Relaxed structures: NdCo2As2

Films of NdCo2As2 with (101) faces were cut to different thicknesses. Each has the bulk's composition, and bare surfaces. The in-plane lattice was held at the bulk's, and all atoms relaxed.

NdCo2As2 (I4/mmm), spin-polarized, relaxed in PBEsol (VASP):
{"group": "I4/mmm", "cell": {"a": 3.94, "c": 10.25}, "sites": [["As", "4e", 0, 0, 0.3663], ["Co", "4d", 0, 0.5, 0.25], ["Nd", "2a", 0, 0, 0]]}

NdCo2As2 (I4/mmm), spin-polarized, relaxed in r2SCAN (VASP):
{"group": "I4/mmm", "cell": {"a": 4.042, "c": 10.079}, "sites": [["As", "4e", 0, 0, 0.3634], ["Co", "4d", 0, 0.5, 0.25], ["Nd", "2a", 0, 0, 0]]}

The (101) surface of NdCo2As2 (I4/mmm), 3.7 Å film, spin-polarized, relaxed in PBEsol (VASP):
5
Lattice="5.8336 0.0019 0 -1.3318 3.7082 0 0 0 15.696" pbc="T T F"
As -0.254 2.002 6.449
Co 1.233 0.443 7.156
Nd 3.169 3.231 7.848
Co 0.603 2.31 8.54
As 2.09 0.751 9.247

The (101) surface of NdCo2As2 (I4/mmm), 7.4 Å film, spin-polarized, relaxed in PBEsol (VASP):
10
Lattice="5.8336 0.0019 0 -1.3318 3.7082 0 0 0 19.3731" pbc="T T F"
As 0.137 2.142 6.483
Co 1.515 0.544 7.226
Nd 3.156 3.227 7.589
Co 0.341 2.216 8.815
As 1.986 0.713 9.389
As 4.35 1.562 9.984
Co 0.161 0.058 10.558
Nd 1.849 2.757 11.784
Co 4.821 1.731 12.147
As 0.366 0.131 12.89
